Crystal record: SrAg4Zn (P-6m2)

The starting structure is a calculated one, made by putting other elements into a structure from the Materials Project or the Crystallography Open Database and relaxing it with the learned potential PET-OMat.

r2SCAN: meta-GGA DFT (our DFT code), gave the structure
HSE06: hybrid DFT (our DFT code), relaxed for itself
PBEsol: plane-wave DFT (our DFT code), relaxed for itself
SevenNet-0: machine-learned potential, relaxed for itself

Computing times, on virtual CPUs of a shared Intel Xeon server
Method | k-points | One run
r2SCAN (our DFT code) | 7×7×8 | 1.9 min on 1 CPU
r2SCAN (VASP) | 7×7×8 | not given
PBEsol (our DFT code) | 7×7×8 | 67 s on 1 CPU
rMS-RPBEl (VASP) | 7×7×8 | not given
r2SCAN+SOC (our DFT code) | 7×7×8 | 4.1 min on 2 CPUs
HSE06 (our DFT code) | 6×6×7 | 3.9 min on 4 CPUs
HISS (our DFT code) | 6×6×7 | 2.2 min on 4 CPUs
SevenNet-0 | n/a | under 1 s on 1 CPU
One run is the wall time to compute the 6-atom cell from scratch, at fixed geometry with those k-points, plus any analysis of its bands, orbitals and charges, which differs between methods.

HSE06 tends to make a metal's bands too wide and its moments too large, so a GGA is often nearer to measurement. The density of states is a broadened average over interpolated bands, and can be 20% or more from the value at the Fermi level itself.

Property | r2SCAN | HSE06 | PBEsol | SevenNet-0
Formation energy (eV/atom) | −0.184 | −0.178 | −0.187 | −0.200
Volume per atom (Å³) | 21.09 | 21.81 | 20.40 | 21.95
Bulk modulus (GPa) | n/a | 59 | 76 | 59
Density of states at E_F (states/eV per atom) | 0.43 | 0.38 | 0.46 | n/a
Shear modulus (GPa) | n/a | 25 | 27 | 16
Debye temperature from elasticity (K) | n/a | 221 | 226 | 179
Highest phonon at Γ (cm⁻¹) | n/a | 179 | 196 | 166

It has no band gap in r2SCAN. It has none in HSE06 or HISS either. With 10×10×11 k-points in place of 7×7×8, r2SCAN gives a density of states at E_F of 0.39 states/eV per atom.

At 0 K, PBEsol finds no imaginary vibration at the zone centre.

Hexagonal, P-6m2 (No. 187), with a = 5.764 Å, c = 4.397 Å
Zn 1e (2/3, 1/3, 0)
Sr 1a (0, 0, 0)
Ag 1c (1/3, 2/3, 0), 3k (0.5030, 0.0060, 1/2)